Relaxed structures: Ir12Co2Ni

Biaxial strain was applied to Ir12Co2Ni in the (001) plane. Positive strain is tensile. The atoms and the rest of the lattice relaxed, so that the only stress is the imposed one.

Ir12Co2Ni (I4/m), spin-polarized, relaxed in PBEsol (VASP):
{"group": "I4/m", "cell": {"a": 5.965, "c": 11.306}, "sites": [["Co", "4e", 0, 0, 0.333], ["Ir", "8h", 0.1015, 0.7033, 0.5], ["Ir", "16i", 0.1018, 0.7015, 0.1673], ["Ni", "2a", 0, 0, 0]]}

Ir12Co2Ni (I4/m), -0.8% biaxial strain in the (001) plane, spin-polarized, relaxed in PBEsol (VASP):
{"group": "I4/m", "cell": {"a": 5.917, "c": 11.391}, "sites": [["Co", "4e", 0, 0, 0.3331], ["Ir", "8h", 0.1023, 0.7026, 0.5], ["Ir", "16i", 0.1025, 0.7009, 0.1673], ["Ni", "2a", 0, 0, 0]]}

Ir12Co2Ni (I4/m), -0.8% biaxial strain in the (001) plane, spin-polarized, relaxed in r2SCAN (VASP) (doubtful):
{"group": "I4/m", "cell": {"a": 5.952, "c": 11.507}, "sites": [["Co", "4e", 0, 0, 0.3328], ["Ir", "8h", 0.1044, 0.7019, 0.5], ["Ir", "16i", 0.1034, 0.7003, 0.167], ["Ni", "2a", 0, 0, 0]]}

Ir12Co2Ni (I4/m), +0.8% biaxial strain in the (001) plane, spin-polarized, relaxed in PBEsol (VASP):
{"group": "I4/m", "cell": {"a": 6.013, "c": 11.221}, "sites": [["Co", "4e", 0, 0, 0.3329], ["Ir", "8h", 0.1007, 0.7041, 0.5], ["Ir", "16i", 0.1011, 0.702, 0.1672], ["Ni", "2a", 0, 0, 0]]}

Ir12Co2Ni (I4/m), +0.8% biaxial strain in the (001) plane, spin-polarized, relaxed in r2SCAN (VASP) (doubtful):
{"group": "I4/m", "cell": {"a": 6.048, "c": 11.339}, "sites": [["Co", "4e", 0, 0, 0.3327], ["Ir", "8h", 0.103, 0.7032, 0.5], ["Ir", "16i", 0.102, 0.701, 0.167], ["Ni", "2a", 0, 0, 0]]}

Ir12Co2Ni (I4/m), +1.6% biaxial strain in the (001) plane, spin-polarized, relaxed in PBEsol (VASP):
{"group": "I4/m", "cell": {"a": 6.06, "c": 11.137}, "sites": [["Co", "4e", 0, 0, 0.3328], ["Ir", "8h", 0.0999, 0.705, 0.5], ["Ir", "16i", 0.1003, 0.7027, 0.1672], ["Ni", "2a", 0, 0, 0]]}

Ir12Co2Ni (I4/m), +1.6% biaxial strain in the (001) plane, spin-polarized, relaxed in r2SCAN (VASP) (doubtful):
{"group": "I4/m", "cell": {"a": 6.096, "c": 11.256}, "sites": [["Co", "4e", 0, 0, 0.3326], ["Ir", "8h", 0.1024, 0.704, 0.5], ["Ir", "16i", 0.1014, 0.7015, 0.167], ["Ni", "2a", 0, 0, 0]]}

Ir12Co2Ni (I4/m), +1.6% biaxial strain in the (001) plane, other dimensions held, spin-polarized, relaxed in PBEsol (VASP):
{"group": "I4/m", "cell": {"a": 6.06, "c": 11.306}, "sites": [["Co", "4e", 0, 0, 0.3328], ["Ir", "8h", 0.1008, 0.7038, 0.5], ["Ir", "16i", 0.1012, 0.7016, 0.1673], ["Ni", "2a", 0, 0, 0]]}

Ir12Co2Ni (I4/m), +1.6% biaxial strain in the (001) plane, other dimensions held, spin-polarized, relaxed in r2SCAN (VASP) (doubtful):
{"group": "I4/m", "cell": {"a": 6.096, "c": 11.422}, "sites": [["Co", "4e", 0, 0, 0.3327], ["Ir", "8h", 0.1032, 0.703, 0.5], ["Ir", "16i", 0.102, 0.7006, 0.167], ["Ni", "2a", 0, 0, 0]]}
